Relaxed structures: TaSe2

Biaxial strain was applied to TaSe2 in the (0001) plane. Positive strain is tensile. The atoms and the rest of the lattice relaxed, so that the only stress is the imposed one.

TaSe2 (R-3m), relaxed in optPBE-vdW (VASP):
{"group": "R-3m", "cell": {"a": 3.517, "c": 19.799}, "sites": [["Se", "6c", 0, 0, 0.2493], ["Ta", "3a", 0, 0, 0]]}

TaSe2 (R-3m), relaxed in optB88-vdW (CP2K):
{"group": "R-3m", "cell": {"a": 3.517, "c": 19.475}, "sites": [["Se", "6c", 0, 0, 0.2486], ["Ta", "3a", 0, 0, 0]]}

TaSe2 (R-3m), +1% biaxial strain in the (0001) plane, relaxed in r2SCAN+D3(BJ) (our DFT code):
{"group": "R-3m", "cell": {"a": 3.514, "c": 19.144}, "sites": [["Se", "6c", 0, 0, 0.2487], ["Ta", "3a", 0, 0, 0]]}

TaSe2 (R-3m), +1% biaxial strain in the (0001) plane, relaxed in rVV10 (our DFT code):
{"group": "R-3m", "cell": {"a": 3.559, "c": 19.3}, "sites": [["Se", "6c", 0, 0, 0.2476], ["Ta", "3a", 0, 0, 0]]}

TaSe2 (R-3m), +1% biaxial strain in the (0001) plane, relaxed in HSE06+D3(BJ) (our DFT code):
{"group": "R-3m", "cell": {"a": 3.437, "c": 18.501}, "sites": [["Se", "6c", 0, 0, 0.2446], ["Ta", "3a", 0, 0, 0]]}

TaSe2 (R-3m), +1% biaxial strain in the (0001) plane, relaxed in optB88-vdW (CP2K):
{"group": "R-3m", "cell": {"a": 3.552, "c": 19.377}, "sites": [["Se", "6c", 0, 0, 0.249], ["Ta", "3a", 0, 0, 0]]}

TaSe2 (R-3m), +2% biaxial strain in the (0001) plane, relaxed in r2SCAN+D3(BJ) (our DFT code):
{"group": "R-3m", "cell": {"a": 3.549, "c": 19.066}, "sites": [["Se", "6c", 0, 0, 0.2492], ["Ta", "3a", 0, 0, 0]]}

TaSe2 (R-3m), +2% biaxial strain in the (0001) plane, relaxed in rVV10 (our DFT code):
{"group": "R-3m", "cell": {"a": 3.594, "c": 19.202}, "sites": [["Se", "6c", 0, 0, 0.248], ["Ta", "3a", 0, 0, 0]]}

TaSe2 (R-3m), +2% biaxial strain in the (0001) plane, relaxed in HSE06+D3(BJ) (our DFT code):
{"group": "R-3m", "cell": {"a": 3.471, "c": 18.436}, "sites": [["Se", "6c", 0, 0, 0.2451], ["Ta", "3a", 0, 0, 0]]}

TaSe2 (R-3m), +2% biaxial strain in the (0001) plane, relaxed in optB88-vdW (CP2K):
{"group": "R-3m", "cell": {"a": 3.587, "c": 19.282}, "sites": [["Se", "6c", 0, 0, 0.2494], ["Ta", "3a", 0, 0, 0]]}

TaSe2 (R-3m), +3% biaxial strain in the (0001) plane, relaxed in r2SCAN+D3(BJ) (our DFT code):
{"group": "R-3m", "cell": {"a": 3.583, "c": 18.988}, "sites": [["Se", "6c", 0, 0, 0.2496], ["Ta", "3a", 0, 0, 0]]}

TaSe2 (R-3m), +3% biaxial strain in the (0001) plane, relaxed in rVV10 (our DFT code):
{"group": "R-3m", "cell": {"a": 3.629, "c": 19.105}, "sites": [["Se", "6c", 0, 0, 0.2484], ["Ta", "3a", 0, 0, 0]]}

TaSe2 (R-3m), +3% biaxial strain in the (0001) plane, relaxed in optPBE-vdW (VASP):
{"group": "R-3m", "cell": {"a": 3.623, "c": 19.541}, "sites": [["Se", "6c", 0, 0, 0.2506], ["Ta", "3a", 0, 0, 0]]}

TaSe2 (R-3m), +3% biaxial strain in the (0001) plane, relaxed in HSE06+D3(BJ) (our DFT code):
{"group": "R-3m", "cell": {"a": 3.505, "c": 18.372}, "sites": [["Se", "6c", 0, 0, 0.2456], ["Ta", "3a", 0, 0, 0]]}

TaSe2 (R-3m), +3% biaxial strain in the (0001) plane, relaxed in optB88-vdW (CP2K):
{"group": "R-3m", "cell": {"a": 3.623, "c": 19.183}, "sites": [["Se", "6c", 0, 0, 0.2497], ["Ta", "3a", 0, 0, 0]]}

TaSe2 (R-3m), +3% biaxial strain in the (0001) plane, other dimensions held, relaxed in r2SCAN+D3(BJ) (our DFT code):
{"group": "R-3m", "cell": {"a": 3.583, "c": 19.223}, "sites": [["Se", "6c", 0, 0, 0.2505], ["Ta", "3a", 0, 0, 0]]}

TaSe2 (R-3m), +3% biaxial strain in the (0001) plane, other dimensions held, relaxed in rVV10 (our DFT code):
{"group": "R-3m", "cell": {"a": 3.629, "c": 19.4}, "sites": [["Se", "6c", 0, 0, 0.2495], ["Ta", "3a", 0, 0, 0]]}

TaSe2 (R-3m), +3% biaxial strain in the (0001) plane, other dimensions held, relaxed in HSE06+D3(BJ) (our DFT code):
{"group": "R-3m", "cell": {"a": 3.505, "c": 18.567}, "sites": [["Se", "6c", 0, 0, 0.2463], ["Ta", "3a", 0, 0, 0]]}

TaSe2 (R-3m), +3% biaxial strain in the (0001) plane, other dimensions held, relaxed in optB88-vdW (CP2K):
{"group": "R-3m", "cell": {"a": 3.623, "c": 19.482}, "sites": [["Se", "6c", 0, 0, 0.2509], ["Ta", "3a", 0, 0, 0]]}
